Relaxed structures: NaSc2AuO4

In NaSc2AuO4, a fraction x of the Na atoms was replaced by Li. Every composition used one cell of 16 atoms with 2 of these sites, and the atoms and the lattice relaxed.

NaSc2AuO4 (P-1), relaxed in PBE (VASP):
{"group": "P-1", "cell": {"a": 3.261, "b": 5.609, "c": 6.562, "alpha": 81.11, "beta": 75.62, "gamma": 90.0}, "sites": [["Au", "1c", 0, 0.5, 0], ["Na", "1d", 0.5, 0, 0], ["O", "2i", 0.1621, 0.5457, 0.676], ["O", "2i", 0.3274, 0.9374, 0.3451], ["Sc", "2i", 0.2521, 0.242, 0.4958]]}

LiSc2AuO4 (C2/m), relaxed in PBE (VASP):
{"group": "C2/m", "cell": {"a": 12.032, "b": 3.253, "c": 5.613, "beta": 97.78}, "sites": [["Au", "2c", 0, 0, 0.5], ["Li", "2b", 0, 0.5, 0], ["O", "4i", 0.1592, 0.5, 0.0535], ["O", "4i", 0.1679, 0, 0.5629], ["Sc", "4i", 0.245, 0, 0.2387]]}
